Crystal record: Hg2TiSe2S2 (Fmm2)

Hg2TiSe2S2 was built from Cd2SnSe4 (I-42m) by replacing 50% of the Se by S in an ordered pattern, then replacing Sn by Ti, then replacing Cd by Hg.

How was it computed?
Structure relaxed by r2SCAN in our DFT code. Relaxed separately: the hybrid HSE06 (our DFT code), PBEsol (our DFT code) and the machine-learned potential PET-OMat-S.

Computing times, on virtual CPUs of a shared AMD EPYC server
Method | k-points | One run
r2SCAN (our DFT code) | 9×9×9 | 4.1 min on 1 CPU
PBEsol (our DFT code) | 9×9×9 | 2.5 min on 1 CPU
r2SCAN+rVV10 (VASP) | 9×9×9 | not given
mTASK (VASP) | 9×9×9 | not given
HSE06 (our DFT code) | 9×9×9 | 85 s on 16 CPUs
HISS (our DFT code) | 9×9×9 | 81 s on 16 CPUs
PET-OMat-S | n/a | under 1 s on 1 CPU
PBEsol+DMFT (w2dynamics) | 6×6×6 | not given
One run is the wall time to compute the 7-atom cell from scratch, at fixed geometry with those k-points, plus any analysis of its bands, orbitals and charges, which differs between methods. DMFT's k-points and times are for primitive cells, which can have fewer atoms, and one run covers its bands and all the iterations of its loop.

Spin-orbit coupling is left out of the properties listed below, though the crystal holds Hg. The formation energy's elemental references include the S8 molecule.

Where are the atoms?
Orthorhombic, Fmm2 (No. 42), with a = 8.230 Å, b = 8.542 Å, c = 10.920 Å
S 8c (0, 0.271, 0.3930)
Se 8d (0.255, 0, 0.1072)
Hg 8b (1/4, 1/4, 0.2513)
Ti 4a (0, 0, 0.9969)

Ti has 2 S at 2.26 and 2 Se at 2.42 Å; Hg has 2 S at 2.58 and 2 Se at 2.65 Å.

What does the calculation predict?
Property | Method and value
Band gap (eV) | r2SCAN gives 0.95, HSE06 gives 1.52, PBEsol gives 0.65
Formation energy (eV/atom) | r2SCAN gives −0.638, HSE06 gives −0.634, PBEsol gives −0.512, PET-OMat-S gives −0.504
Volume per atom (Å³) | r2SCAN gives 27.42, HSE06 gives 27.72, PBEsol gives 26.22, PET-OMat-S gives 28.41
Bulk modulus (GPa) | PBEsol gives 26, PET-OMat-S gives 22
Harmonic-mean electron mass (m_e) | r2SCAN gives 0.408
Harmonic-mean hole mass (m_e) | r2SCAN gives 0.62, HSE06 gives 0.66
Shear modulus (GPa) | PBEsol gives 11, PET-OMat-S gives 11
Debye temperature from elasticity (K) | PBEsol gives 148, PET-OMat-S gives 149

In r2SCAN the gap is indirect; the conduction edge is mainly Ti d and Hg s. Dynamical mean-field theory (PBEsol+DMFT in w2dynamics; U = 3.7 eV and J = 0.57 eV on Ti d; a static U of 3 eV on S p and 3 eV on Se p) describes the paramagnet at 600 K. Such results depend on U and J, and a gap is typically 0.6 eV off. The paramagnet is an insulator, whose states are 6% Ti d just below the gap and 67% just above. It has a gap of about 1.0 eV and no large unscreened d moment.

What is known of its stability?
At 0 K, r2SCAN finds no imaginary vibration at the zone centre.